Computed properties of In4BP5 (R3m)

In4BP5 was derived from Ga4BP5 (R3m; itself made from GaP by substitution) by replacing Ga by In.

How was it computed?
Our DFT code relaxed the cell in r2SCAN, with our DFT code's soft PAW datasets, plane waves to 500 eV, Gaussian smearing of 0.1 eV. A copy was also relaxed with PBEsol (our DFT code) and the machine-learned potential PET-OMAD-S.

Computing times, on virtual CPUs of a shared AMD EPYC server
Method | k-points | One run
r2SCAN (our DFT code) | 10×10×10 | 3.4 min on 1 CPU
r2SCAN (VASP) | 10×10×10 | not given
PBEsol (our DFT code) | 10×10×10 | 2.2 min on 1 CPU
r2SCAN+SOC (our DFT code) | 10×10×10 | 2.5 min on 6 CPUs
HSE06 (our DFT code) | 10×10×10 | 1.7 min on 16 CPUs
HSE12 (our DFT code) | 10×10×10 | 2.3 min on 16 CPUs
PET-OMAD-S | n/a | under 1 s on 1 CPU
One run is the wall time to compute the 10-atom cell from scratch, at fixed geometry with those k-points, plus any analysis of its bands, orbitals and charges, which differs between methods.

A machine-learned potential finds that this structure, once disturbed, distorts and gains at least 92 meV per atom. The formation energy's elemental references include orthorhombic P. The density of states is a broadened average over interpolated bands, and can be 20% or more from the value at the Fermi level itself.

What does the calculation predict?
Formation energy (eV/atom): r2SCAN gives −0.120, PBEsol gives 0.010, PET-OMAD-S gives 0.014
Volume per atom (Å³): r2SCAN gives 23.04, PBEsol gives 22.64, PET-OMAD-S gives 22.60
Bulk modulus (GPa): PET-OMAD-S gives 71
Density of states at E_F (states/eV per atom): r2SCAN gives 0.03, PBEsol gives 0.03

It has no band gap in r2SCAN, and the states at the Fermi level are mainly P p. VdW-DF2 in the program VASP disagrees on the volume per atom, giving 25.34 Å³.

What is known of its stability?
At 0 K, PBEsol finds no imaginary vibration at the zone centre, though PET-OMAD-S finds it unstable, with imaginary vibration in a supercell of 40 atoms (down to 98i cm⁻¹).

Where are the atoms?
The crystal is trigonal (R3m). Its primitive cell in extended XYZ format, in Å:
10
Lattice="2.0066 3.4755 0 -2.0066 3.4755 0 0 -2.317 16.5226" pbc="T T T"
B 0 2.317 13.084
P 0 4.634 13.685
P 0 2.317 11.147
P 0 0 7.661
P 0 4.634 4.167
P 0 2.317 0.675
In 0 4.634 16.233
In 0 0 10.189
In 0 4.634 6.697
In 0 2.317 3.204